Relaxed structures: ScInO3

One point defect at a time was put into ScInO3: In vacancy; Sc vacancy. The perfect cell has 40 atoms. Its lattice was held, and the atoms relaxed.

A neutral In vacancy in ScInO3 (R32), 40-atom cell, spin-polarized, relaxed in PBE:
{"group": "R3", "cell": {"a": 10.914, "c": 14.646}, "sites": [["In", "3a", 0, 0, 0.4131], ["In", "9b", 0.1671, 0.3361, 0.9404], ["In", "9b", 0.1679, 0.8304, 0.7277], ["O", "9b", 0.0035, 0.1451, 0.0003], ["O", "9b", 0.0125, 0.3338, 0.8351], ["O", "9b", 0.0145, 0.8372, 0.831], ["O", "9b", 0.0224, 0.6851, 0.3303], ["O", "9b", 0.0235, 0.1882, 0.335], ["O", "9b", 0.1424, 0.4499, 0.3329], ["O", "9b", 0.1667, 0.1638, 0.4917], ["O", "9b", 0.1681, 0.6801, 0.8341], ["Sc", "3a", 0, 0, 0.1079], ["Sc", "3a", 0, 0, 0.8946], ["Sc", "9b", 0.1667, 0.8308, 0.4417], ["Sc", "9b", 0.1669, 0.8261, 0.2257]]}
